Relaxed structures: Co7Ni2Cu

The amount of Ru in Co7Ni2Cu was varied, by putting it in place of one Co atom (site 4 of 7) in cells of 30 and 10 atoms. In each cell the atoms and the lattice relaxed.

Co7Ni2Cu (P3m1), spin-polarized, relaxed in HISS:
{"group": "P3m1", "cell": {"a": 2.607, "c": 20.847}, "sites": [["Co", "1b", "1/3", "2/3", 0.2578], ["Co", "1b", "1/3", "2/3", 0.6471], ["Co", "1b", "1/3", "2/3", 0.8434], ["Co", "1c", "2/3", "1/3", 0.1544], ["Co", "1c", "2/3", "1/3", 0.3559], ["Co", "1c", "2/3", "1/3", 0.5521], ["Co", "1c", "2/3", "1/3", 0.9421], ["Cu", "1b", "1/3", "2/3", 0.0479], ["Ni", "1b", "1/3", "2/3", 0.454], ["Ni", "1c", "2/3", "1/3", 0.7453]]}

Ru substituting for Co (site 4 of 7) in Co7Ni2Cu (P3m1), 4.76% Ru, spin-polarized, relaxed in r2SCAN:
{"group": "P31m", "cell": {"a": 4.303, "c": 20.351}, "sites": [["Co", "1a", 0, 0, 0.1535], ["Co", "1a", 0, 0, 0.3503], ["Co", "1a", 0, 0, 0.9456], ["Co", "2b", "1/3", "2/3", 0.1534], ["Co", "2b", "1/3", "2/3", 0.3497], ["Co", "2b", "1/3", "2/3", 0.5513], ["Co", "2b", "1/3", "2/3", 0.9456], ["Co", "3c", 0, 0.6616, 0.6508], ["Co", "3c", 0, 0.6668, 0.2507], ["Co", "3c", 0, 0.667, 0.8502], ["Cu", "3c", 0, 0.6668, 0.0495], ["Ni", "1a", 0, 0, 0.7496], ["Ni", "2b", "1/3", "2/3", 0.7507], ["Ni", "3c", 0, 0.6624, 0.4484], ["Ru", "1a", 0, 0, 0.5509]]}

Ru substituting for Co (site 4 of 7) in Co7Ni2Cu (P3m1), 4.76% Ru, spin-polarized, relaxed in PBEsol:
{"group": "P31m", "cell": {"a": 4.273, "c": 20.098}, "sites": [["Co", "1a", 0, 0, 0.1537], ["Co", "1a", 0, 0, 0.3497], ["Co", "1a", 0, 0, 0.946], ["Co", "2b", "1/3", "2/3", 0.1538], ["Co", "2b", "1/3", "2/3", 0.3491], ["Co", "2b", "1/3", "2/3", 0.5513], ["Co", "2b", "1/3", "2/3", 0.9459], ["Co", "3c", 0, 0.6617, 0.6506], ["Co", "3c", 0, 0.667, 0.2507], ["Co", "3c", 0, 0.667, 0.8501], ["Cu", "3c", 0, 0.6666, 0.0499], ["Ni", "1a", 0, 0, 0.7497], ["Ni", "2b", "1/3", "2/3", 0.7505], ["Ni", "3c", 0, 0.6619, 0.4484], ["Ru", "1a", 0, 0, 0.5506]]}

Ru substituting for Co (site 4 of 7) in Co7Ni2Cu (P3m1), 4.76% Ru, spin-polarized, relaxed in r2SCAN+rVV10:
{"group": "P31m", "cell": {"a": 4.288, "c": 20.277}, "sites": [["Co", "1a", 0, 0, 0.1534], ["Co", "1a", 0, 0, 0.3503], ["Co", "1a", 0, 0, 0.9457], ["Co", "2b", "1/3", "2/3", 0.1533], ["Co", "2b", "1/3", "2/3", 0.3496], ["Co", "2b", "1/3", "2/3", 0.5513], ["Co", "2b", "1/3", "2/3", 0.9458], ["Co", "3c", 0, 0.6616, 0.6509], ["Co", "3c", 0, 0.6669, 0.2507], ["Co", "3c", 0, 0.6671, 0.8502], ["Cu", "3c", 0, 0.6668, 0.0496], ["Ni", "1a", 0, 0, 0.7496], ["Ni", "2b", "1/3", "2/3", 0.7507], ["Ni", "3c", 0, 0.6624, 0.4484], ["Ru", "1a", 0, 0, 0.5509]]}

Ru substituting for Co (site 4 of 7) in Co7Ni2Cu (P3m1), 14.3% Ru, spin-polarized, relaxed in r2SCAN:
10
Lattice="2.5137 0 0 -1.2569 2.1769 0 0 0 20.4082" pbc="T T T"
Cu 0 1.451 1.014
Co 1.257 0.726 3.118
Co 0 1.451 5.082
Co 1.257 0.726 7.087
Ni 0 1.451 9.083
Ru 1.257 0.726 11.246
Co 0 1.451 13.35
Ni 1.257 0.726 15.361
Co 0 1.451 17.384
Co 1.257 0.726 19.315

Ru substituting for Co (site 4 of 7) in Co7Ni2Cu (P3m1), 14.3% Ru, spin-polarized, relaxed in PBEsol:
10
Lattice="2.5031 0 0 -1.2515 2.1677 0 0 0 20.064" pbc="T T T"
Cu 0 1.445 1.001
Co 1.252 0.723 3.07
Co 0 1.445 5
Co 1.252 0.723 6.963
Ni 0 1.445 8.945
Ru 1.252 0.723 11.065
Co 0 1.445 13.109
Ni 1.252 0.723 15.091
Co 0 1.445 17.081
Co 1.252 0.723 18.993

Ru substituting for Co (site 4 of 7) in Co7Ni2Cu (P3m1), 14.3% Ru, spin-polarized, relaxed in r2SCAN+rVV10:
10
Lattice="2.5058 0 0 -1.2529 2.1701 0 0 0 20.3263" pbc="T T T"
Cu 0 1.447 1.01
Co 1.253 0.723 3.102
Co 0 1.447 5.061
Co 1.253 0.723 7.058
Ni 0 1.447 9.047
Ru 1.253 0.723 11.201
Co 0 1.447 13.298
Ni 1.253 0.723 15.3
Co 0 1.447 17.314
Co 1.253 0.723 19.241

Ru substituting for Co (site 4 of 7) in Co7Ni2Cu (P3m1), 14.3% Ru, spin-polarized, relaxed in HSE06:
10
Lattice="2.5971 0 0 -1.2986 2.2492 0 0 0 20.773" pbc="T T T"
Cu 0 1.499 0.987
Co 1.299 0.75 3.157
Co 0 1.499 5.255
Co 1.299 0.75 7.284
Ni 0 1.499 9.3
Ru 1.299 0.75 11.457
Co 0 1.499 13.573
Ni 1.299 0.75 15.602
Co 0 1.499 17.65
Co 1.299 0.75 19.599

Ru substituting for Co (site 4 of 7) in Co7Ni2Cu (P3m1), 14.3% Ru, spin-polarized, relaxed in HISS:
10
Lattice="2.6266 0 0 -1.3133 2.2747 0 0 0 21.1664" pbc="T T T"
Cu 0 1.516 1.01
Co 1.313 0.758 3.231
Co 0 1.516 5.388
Co 1.313 0.758 7.424
Ni 0 1.516 9.513
Ru 1.313 0.758 11.686
Co 0 1.516 13.822
Ni 1.313 0.758 15.871
Co 0 1.516 17.915
Co 1.313 0.758 19.973
